Relaxed structures: Ti3Co2NiSi3

Films of Ti3Co2NiSi3 with (110) faces were cut to different thicknesses. Each has the bulk's composition, and bare surfaces. Indices refer to the conventional cell of the ordered crystal (Amm2). On the hexagonal axes of the simpler crystal in which Co and Ni aren't told apart, (110) is of the type {10-12}. The in-plane lattice was held at the bulk's, and all atoms relaxed.

The (110) surface of Ti3Co2NiSi3 (Amm2), 3.5 Å film, relaxed in PBEsol (Quantum ESPRESSO):
18
Lattice="6.0039 0 0 0 10.9513 0 0 0 16.2267" pbc="T T F"
Ti 4.983 7.611 6.746
Si 2.434 7.242 6.832
Ti 2.65 9.91 6.806
Si 0.499 3.701 7.131
Si 5.243 10.036 7.468
Ni 0.552 5.994 7.585
Co 4.282 3.731 7.888
Co 0.955 8.513 7.941
Ti 2.417 2.083 8.032
Ti 5.419 1.552 8.195
Co 3.957 6.073 8.286
Co 1.28 10.855 8.339
Ni 3.554 8.592 8.642
Si 2.241 4.55 8.759
Si 3.501 10.885 9.096
Ti 5.652 4.677 9.42
Si 5.436 7.344 9.395
Ti 1.981 6.975 9.481

The (110) surface of Ti3Co2NiSi3 (Amm2), 5.2 Å film, relaxed in PBEsol (Quantum ESPRESSO):
27
Lattice="6.0039 0 0 0 10.9513 0 0 0 17.9548" pbc="T T F"
Si 5.918 3.021 6.716
Ti 5.027 8.485 6.836
Co 3.746 3.402 7.097
Ni 1.539 4.553 7.336
Si 0.109 6.321 7.337
Si 0.129 10.847 7.423
Co 3.785 5.9 7.556
Ti 2.644 10.433 7.67
Si 2.759 7.929 7.771
Co 0.677 8.593 8.278
Ti 1.6 2.059 8.377
Ti 4.521 1.647 8.481
Si 3.012 4.248 8.977
Ti 5.618 4.248 8.977
Ni 4.512 9.724 8.977
Ti 4.521 6.85 9.474
Ti 1.6 6.438 9.577
Co 0.677 10.855 9.677
Si 2.759 0.568 10.183
Ti 2.644 9.015 10.285
Co 3.785 2.597 10.399
Si 0.129 8.601 10.532
Si 0.109 2.176 10.618
Ni 1.539 3.944 10.619
Co 3.746 5.095 10.857
Ti 5.027 0.012 11.119
Si 5.918 5.476 11.238

The (110) surface of Ti3Co2NiSi3 (Amm2), 6.9 Å film, relaxed in PBEsol (Quantum ESPRESSO):
36
Lattice="6.0039 0 0 0 10.9513 0 0 0 19.6829" pbc="T T F"
Si 5.97 3.521 6.616
Ti 4.977 8.371 6.941
Co 3.797 3.667 7.061
Si 0.009 10.765 7.123
Ti 2.493 10.31 7.394
Ni 1.642 4.703 7.518
Si 0.169 6.356 7.681
Co 3.864 5.941 7.946
Ti 4.518 1.797 7.966
Ti 1.583 2.077 8.038
Si 2.766 7.906 8.071
Co 0.647 8.573 8.442
Ni 4.503 9.81 8.841
Si 3.002 4.109 9.146
Ti 5.625 4.256 9.158
Co 0.791 10.923 9.292
Si 2.99 0.5 9.58
Ti 4.691 7.031 9.801
Ti 1.689 6.328 9.882
Si 5.992 1.908 10.103
Co 3.793 2.436 10.391
Ti 2.623 9.103 10.525
Si 0.001 9.25 10.537
Ni 1.501 3.549 10.842
Co 3.649 4.786 11.241
Ti 4.585 0.331 11.645
Si 5.768 5.453 11.612
Ti 1.516 0.611 11.717
Co 0.862 7.418 11.737
Si 3.171 7.003 12.002
Ni 4.644 8.656 12.165
Ti 5.495 3.049 12.289
Si 3.011 2.594 12.56
Co 0.795 9.692 12.622
Ti 1.975 4.988 12.742
Si 2.968 9.839 13.067
